Orthorhombic Nb3Al5 from first principles

The starting structure is that of Ti3Al5 (Pmmm), with Ti replaced by Nb.

The geometry is from PBEsol (VASP, 450 eV cutoff) under symmetry constraints. Values from the machine-learned potential PET-OMat-S follow a separate relaxation.

Computing times, on virtual CPUs of a shared server
Method | k-points | One run
PBEsol (VASP) | 9×9×4 | 2.6 min on 1 CPU
rSCAN (VASP) | 9×9×4 | 5 min on 2 CPUs
PET-OMat-S | n/a | under 1 s on 1 CPU
One run is the wall time to compute the 8-atom cell from scratch, at fixed geometry with those k-points, plus any analysis of its bands, orbitals and charges, which differs between methods.

The density of states is a broadened average over interpolated bands, and can be 20% or more from the value at the Fermi level itself.

Property | Method and value
Formation energy (eV/atom) | PBEsol gives −0.314, PET-OMat-S gives −0.336
Volume per atom (Å³) | PBEsol gives 16.03, PET-OMat-S gives 16.51
Bulk modulus (GPa) | PET-OMat-S gives 132
Density of states at E_F (states/eV per atom) | PBEsol gives 0.52

It has no band gap in PBEsol, and the states at the Fermi level are mainly Nb d.

At 0 K, PET-OMat-S finds no imaginary vibration in a supercell of 32 atoms.

The crystal is orthorhombic (Pmmm). Its primitive cell in extended XYZ format, in Å:
8
Lattice="-3.8357 0 0 0 -4.0225 0 0 0 8.3119" pbc="T T T"
Al 0 0 0
Al 0 0 4.156
Al -1.918 -2.011 4.156
Al -1.918 0 2.006
Al -1.918 0 6.305
Nb 0 -2.011 2.255
Nb 0 -2.011 6.057
Nb -1.918 -2.011 0